Relaxed structures: AlInGa2S6

In AlInGa2S6, one Ga atom in 6 (site 1 of 2) was replaced by Zn or Ge. All runs used one cell of 30 atoms, in which the atoms and the lattice relaxed.

AlInGa2S6 (R3), relaxed in PBEsol (VASP):
{"group": "R3", "cell": {"a": 6.212, "c": 16.789}, "sites": [["Al", "3a", 0, 0, 0.3482], ["Ga", "3a", 0, 0, 0.1401], ["Ga", "3a", 0, 0, 0.6507], ["In", "3a", 0, 0, 0.8597], ["S", "9b", 0.0232, 0.7217, 0.2523], ["S", "9b", 0.0242, 0.3537, 0.4148]]}

Zn substituting for Ga (site 1 of 2) in AlInGa2S6 (R3), 1 in 6, relaxed in PBEsol (VASP):
30
Lattice="-6.203 0 0 3.1015 -5.372 0 0 0 16.8486" pbc="T T T"
Ga -3.102 -1.791 0.199
S 0.794 -5.205 1.38
S -1.803 -3.457 1.38
S 1.009 -2.082 1.38
In 0 0 2.365
Ga 0 -3.581 3.217
S -4.052 -3.688 4.247
S -0.984 -1.665 4.247
S -4.269 -0.019 4.247
Al -3.102 -1.791 5.361
Ga 0 0 5.875
S -2.31 -3.411 6.974
S -4.901 -1.666 6.974
S -2.094 -0.295 6.974
In 0 -3.581 7.976
Ga -3.102 -1.791 8.883
S -0.995 -5.242 9.838
S 1.936 -3.612 9.838
S -0.941 -1.889 9.838
Al 0 0 11.008
Ga 0 -3.581 11.503
S 1.294 -5.236 12.586
S -2.08 -3.875 12.586
S 0.786 -1.633 12.586
In -3.102 -1.791 13.602
Zn 0 0 14.613
S -4.106 -3.428 15.486
S -1.181 -1.842 15.486
S -4.017 -0.102 15.486
Al 0 -3.581 16.593

Ge substituting for Ga (site 1 of 2) in AlInGa2S6 (R3), 1 in 6, spin-polarized, relaxed in PBEsol (VASP):
30
Lattice="-6.2222 0 0 3.1111 -5.3885 0 0 0 16.8827" pbc="T T T"
Ga -3.111 -1.796 0.309
S 0.794 -5.217 1.395
S -1.804 -3.468 1.395
S 1.01 -2.092 1.395
In 0 0 2.391
Ga 0 -3.592 3.286
S -4.061 -3.701 4.263
S -0.986 -1.666 4.263
S -4.286 -0.021 4.263
Al -3.111 -1.796 5.382
Ga 0 0 5.901
S -2.319 -3.42 6.991
S -4.913 -1.67 6.991
S -2.101 -0.298 6.991
In 0 -3.592 7.973
Ga -3.111 -1.796 8.883
S -0.999 -5.257 9.851
S 1.941 -3.625 9.851
S -0.942 -1.895 9.851
Al 0 0 11.002
Ga 0 -3.592 11.459
S 1.271 -5.265 12.579
S -2.084 -3.857 12.579
S 0.813 -1.655 12.579
In -3.111 -1.796 13.639
Ge 0 0 14.464
S -4.104 -3.44 15.548
S -1.191 -1.834 15.548
S -4.038 -0.115 15.548
Al 0 -3.592 16.669
